Crystal record: Cs2UI5Br (I4mm)

This crystal was modelled from Cs2UBr6 (I4/mmm) by replacing 83.3% of the Br by I in an ordered pattern.

Method
We optimised the atoms and lattice with plane-wave PBEsol in our DFT code, keeping the symmetry. We then ran the hybrid HSE06 (our DFT code) on the result.

Computing times, on virtual CPUs of a shared Intel Xeon server
Method | k-points | One run
PBEsol (our DFT code) | 5×5×5 | 96 s on 8 CPUs
r2SCAN (VASP) | 5×5×5 | not given
rMS-RPBEl (VASP) | 5×5×5 | not given
HSE06 (our DFT code) | 5×5×5 | 7.4 min on 16 CPUs
One run is the wall time to compute the 9-atom cell from scratch, at fixed geometry with those k-points, plus any analysis of its bands, orbitals and charges, which differs between methods.

Spin-orbit coupling is left out of the properties listed below, though the crystal holds I. The formation energy's elemental references include the Br2 molecule and the I2 molecule. In compounds of U, Np and Pu the orbital moment opposes the spin and is usually the larger, so a spin moment doesn't compare with a measured moment. Spin-orbit coupling is left out of the properties listed below, though it is strong in a 5f shell. Spin-orbit coupling splits 5f bands by about 1 eV, so the gaps, masses and densities of states of a method without it are rough. PBEsol: Without a Hubbard U, the 5f levels lie too near the Fermi level, and PBEsol's volumes for magnetic 5f compounds are typically 4 to 5% below the measured ones. HSE06: A partly filled 5f shell can settle in one of several states, which need not be the lowest, nor the same in every cell. The spins were started parallel, and another order may lie lower.

Properties
Property | PBEsol | HSE06
Band gap (eV) | 0.02 | 2.65
Formation energy (eV/atom) | −1.412 | n/a
Spin moment per atom (μB) | 0.22 | 0.22
Volume per atom (Å³) | 43.92 | n/a

The PBEsol gap is so narrow that the bands may be crossed or inverted. The machine-learned potential PET-OMat-S disagrees on the volume per atom, giving 49.65 Å³. r2SCAN in the program VASP disagrees on the volume per atom, giving 47.32 Å³.

Stability
At 0 K, the machine-learned potential PET-OMat-S finds a vibration that is very soft or unstable.

Structure
The crystal is tetragonal (I4mm). Its primitive cell in POSCAR format:
Cs2UI5Br
1.0
4.0492 4.0492 5.8746
4.154 -4.154 5.8746
8.2032 -0.1048 0
I Br Cs U
5 1 2 1
Direct
0.7457 0.2543 0.2532
0.2532 0.2543 0.7457
0.7457 0.7468 0.2532
0.2536 0.7464 0.2536
0.2532 0.7468 0.7457
0.7571 0.2429 0.7571
0.2483 0.2517 0.2483
0.7483 0.7517 0.7483
0.9948 0.0052 0.9948